Relaxed structures: Pt3Sn

Films of Pt3Sn with (111) faces were cut to different thicknesses. Each has the bulk's composition, and bare surfaces. The in-plane lattice was held at the bulk's, and all atoms relaxed.

The (111) surface of Pt3Sn (Pm-3m), 4.6 Å film, relaxed in r2SCAN:
8
Lattice="5.6924 0 0 -2.8462 4.9298 0 0 0 15.3131" pbc="T T F"
Sn 2.846 1.643 6.354
Pt 0 1.679 6.565
Pt -1.392 4.09 6.565
Pt 1.392 4.09 6.565
Pt 1.454 0.839 8.748
Pt 4.238 0.839 8.748
Pt 2.846 3.251 8.748
Sn 0 3.287 8.959

The (111) surface of Pt3Sn (Pm-3m), 4.6 Å film, relaxed in PBEsol:
8
Lattice="5.6657 0 0 -2.8328 4.9066 0 0 0 15.3131" pbc="T T F"
Sn 2.833 1.636 6.343
Pt 0 1.671 6.572
Pt -1.386 4.071 6.572
Pt 1.386 4.071 6.572
Pt 1.447 0.835 8.741
Pt 4.219 0.835 8.741
Pt 2.833 3.236 8.741
Sn 0 3.271 8.97

The (111) surface of Pt3Sn (Pm-3m), 4.6 Å film, relaxed in r2SCAN+SOC:
8
Lattice="5.6902 0 0 -2.8451 4.9279 0 0 0 15.3131" pbc="T T F"
Sn 2.845 1.643 6.347
Pt 0 1.679 6.567
Pt -1.391 4.088 6.567
Pt 1.391 4.088 6.567
Pt 1.454 0.839 8.746
Pt 4.236 0.839 8.746
Pt 2.845 3.249 8.746
Sn 0 3.285 8.966

The (111) surface of Pt3Sn (Pm-3m), 6.9 Å film, relaxed in r2SCAN:
12
Lattice="5.6924 0 0 -2.8462 4.9298 0 0 0 17.6261" pbc="T T F"
Sn 2.846 1.643 6.341
Pt 0 1.656 6.556
Pt -1.412 4.102 6.556
Pt 1.412 4.102 6.556
Pt 1.423 0.822 8.813
Pt 4.269 0.822 8.813
Sn 0 3.287 8.813
Pt 2.846 3.287 8.813
Pt -1.412 2.471 11.07
Pt 1.412 2.471 11.07
Pt 0 4.917 11.07
Sn 0 0 11.285

The (111) surface of Pt3Sn (Pm-3m), 6.9 Å film, relaxed in PBEsol:
12
Lattice="5.6657 0 0 -2.8328 4.9066 0 0 0 17.6261" pbc="T T F"
Sn 2.833 1.636 6.343
Pt 0 1.647 6.567
Pt -1.407 4.083 6.567
Pt 1.407 4.083 6.567
Pt 1.416 0.818 8.813
Pt 4.249 0.818 8.813
Sn 0 3.271 8.813
Pt 2.833 3.271 8.813
Pt -1.407 2.459 11.059
Pt 1.407 2.459 11.059
Pt 0 4.895 11.059
Sn 0 0 11.283

The (111) surface of Pt3Sn (Pm-3m), 6.9 Å film, relaxed in r2SCAN+SOC:
12
Lattice="5.6902 0 0 -2.8451 4.9279 0 0 0 17.6261" pbc="T T F"
Sn 2.845 1.643 6.344
Pt 0 1.656 6.558
Pt -1.411 4.1 6.558
Pt 1.411 4.1 6.558
Pt 1.423 0.821 8.813
Pt 4.268 0.821 8.813
Sn 0 3.285 8.813
Pt 2.845 3.285 8.813
Pt -1.411 2.471 11.068
Pt 1.411 2.471 11.068
Pt 0 4.915 11.068
Sn 0 0 11.282

The (111) surface of Pt3Sn (Pm-3m), 9.3 Å film, relaxed in r2SCAN:
16
Lattice="5.6924 0 0 -2.8462 4.9298 0 0 0 19.9392" pbc="T T F"
Sn 2.846 1.643 6.326
Pt 0 1.656 6.539
Pt -1.412 4.102 6.539
Pt 1.412 4.102 6.539
Pt 1.426 0.823 8.825
Pt 4.266 0.823 8.825
Sn 0 3.287 8.768
Pt 2.846 3.283 8.825
Pt 2.846 0.003 11.114
Pt 1.426 2.463 11.114
Pt 4.266 2.463 11.114
Sn 0 0 11.171
Pt 0 1.631 13.4
Pt -1.434 4.114 13.4
Pt 1.434 4.114 13.4
Sn 2.846 1.643 13.613

The (111) surface of Pt3Sn (Pm-3m), 9.3 Å film, relaxed in PBEsol:
16
Lattice="5.6657 0 0 -2.8328 4.9066 0 0 0 19.9392" pbc="T T F"
Sn 2.833 1.636 6.33
Pt 0 1.647 6.56
Pt -1.406 4.083 6.56
Pt 1.406 4.083 6.56
Pt 1.421 0.82 8.828
Pt 4.245 0.82 8.828
Sn 0 3.271 8.787
Pt 2.833 3.266 8.828
Pt 2.833 0.005 11.112
Pt 1.421 2.451 11.112
Pt 4.245 2.451 11.112
Sn 0 0 11.152
Pt 0 1.624 13.379
Pt -1.426 4.095 13.379
Pt 1.426 4.095 13.379
Sn 2.833 1.636 13.609

The (111) surface of Pt3Sn (Pm-3m), 9.3 Å film, relaxed in r2SCAN+SOC:
16
Lattice="5.6902 0 0 -2.8451 4.9279 0 0 0 19.9392" pbc="T T F"
Sn 2.845 1.643 6.324
Pt 0 1.657 6.548
Pt -1.41 4.1 6.548
Pt 1.41 4.1 6.548
Pt 1.428 0.824 8.824
Pt 4.263 0.824 8.824
Sn 0 3.285 8.784
Pt 2.845 3.28 8.824
Pt 2.845 0.006 11.115
Pt 1.428 2.461 11.115
Pt 4.263 2.461 11.115
Sn 0 0 11.155
Pt 0 1.629 13.391
Pt -1.435 4.114 13.391
Pt 1.435 4.114 13.391
Sn 2.845 1.643 13.615

The (111) surface of Pt3Sn (Pm-3m), 11.6 Å film, relaxed in r2SCAN:
20
Lattice="5.6924 0 0 -2.8462 4.9298 0 0 0 22.2522" pbc="T T F"
Sn 2.846 1.643 6.298
Pt 0 1.653 6.537
Pt -1.415 4.104 6.537
Pt 1.415 4.104 6.537
Pt 1.43 0.826 8.827
Pt 4.263 0.826 8.827
Sn 0 3.287 8.759
Pt 2.846 3.279 8.827
Sn 0 0 11.126
Pt 2.846 0 11.126
Pt -1.423 2.465 11.126
Pt 1.423 2.465 11.126
Pt 0 1.651 13.425
Pt -1.416 4.104 13.425
Pt 1.416 4.104 13.425
Sn 2.846 1.643 13.493
Pt 1.431 0.826 15.715
Pt 4.261 0.826 15.715
Pt 2.846 3.277 15.715
Sn 0 3.287 15.954

The (111) surface of Pt3Sn (Pm-3m), 11.6 Å film, relaxed in PBEsol:
20
Lattice="5.6657 0 0 -2.8328 4.9066 0 0 0 22.2522" pbc="T T F"
Sn 2.833 1.636 6.317
Pt 0 1.644 6.562
Pt -1.409 4.085 6.562
Pt 1.409 4.085 6.562
Pt 1.424 0.822 8.836
Pt 4.242 0.822 8.836
Sn 0 3.271 8.78
Pt 2.833 3.262 8.836
Sn 0 0 11.126
Pt 2.833 0 11.126
Pt -1.416 2.453 11.126
Pt 1.416 2.453 11.126
Pt 0 1.644 13.416
Pt -1.409 4.084 13.416
Pt 1.409 4.084 13.416
Sn 2.833 1.636 13.473
Pt 1.424 0.822 15.69
Pt 4.242 0.822 15.69
Pt 2.833 3.263 15.69
Sn 0 3.271 15.935

The (111) surface of Pt3Sn (Pm-3m), 11.6 Å film, relaxed in r2SCAN+SOC:
20
Lattice="5.6902 0 0 -2.8451 4.9279 0 0 0 22.2522" pbc="T T F"
Sn 2.845 1.643 6.307
Pt 0 1.653 6.544
Pt -1.414 4.101 6.544
Pt 1.414 4.101 6.544
Pt 1.43 0.826 8.825
Pt 4.26 0.826 8.825
Sn 0 3.285 8.771
Pt 2.845 3.276 8.825
Sn 0 0 11.126
Pt 2.845 0 11.126
Pt -1.423 2.464 11.126
Pt 1.423 2.464 11.126
Pt 0 1.651 13.427
Pt -1.415 4.102 13.427
Pt 1.415 4.102 13.427
Sn 2.845 1.643 13.481
Pt 1.431 0.826 15.708
Pt 4.259 0.826 15.708
Pt 2.845 3.275 15.708
Sn 0 3.285 15.946
